Computed properties of ZrMoSeTe3 (Pm)

ZrMoSeTe3 was derived from WMoSeTe3 (Pm; itself made from MoTe2 by substitution) by replacing W by Zr.

Structure relaxed by rev-vdW-DF2 in the program VASP. Also run on that structure: r2SCAN+rVV10 (VASP).

Computing times, on virtual CPUs of a shared server
Method | k-points | One run
rev-vdW-DF2 (VASP) | 6×10×3 | 2.2 min on 12 CPUs
r2SCAN+rVV10 (VASP) | 6×10×3 | 12 min on 6 CPUs
One run is the wall time to compute the 12-atom cell from scratch, at fixed geometry with those k-points, plus any analysis of its bands, orbitals and charges, which differs between methods.

The density of states is a broadened average over interpolated bands, and can be 20% or more from the value at the Fermi level itself.

Method | Formation energy (eV/atom) | Volume per atom (Å³) | Density of states within 0.4 eV of E_F (states/eV per atom)
rev-vdW-DF2 | −0.568 | 26.50 | 0.43
r2SCAN+rVV10 | n/a | n/a | 0.34

It has no band gap in rev-vdW-DF2, and the states at the Fermi level are mainly Zr d and Te p.

data_ZrMoSeTe3
_symmetry_space_group_name_H-M 'Pm'
_symmetry_Int_Tables_number 6
_cell_length_a 6.318
_cell_length_b 3.619
_cell_length_c 13.909
_cell_angle_alpha 90
_cell_angle_beta 90.11
_cell_angle_gamma 90
loop_
_atom_site_label
_atom_site_fract_x
_atom_site_fract_y
_atom_site_fract_z
Se1 0.1654 0.5 0.1344
Se2 0.8344 0.5 0.6255
Mo1 0.3252 0 0.2469
Mo2 0.8399 0.5 0.2463
Te1 0.3346 0 0.6062
Te2 0.1658 0.5 0.3776
Te3 0.3381 0 0.8877
Te4 0.6637 0 0.1201
Te5 0.666 0 0.373
Te6 0.8369 0.5 0.891
Zr1 0.1612 0.5 0.7478
Zr2 0.6687 0 0.7434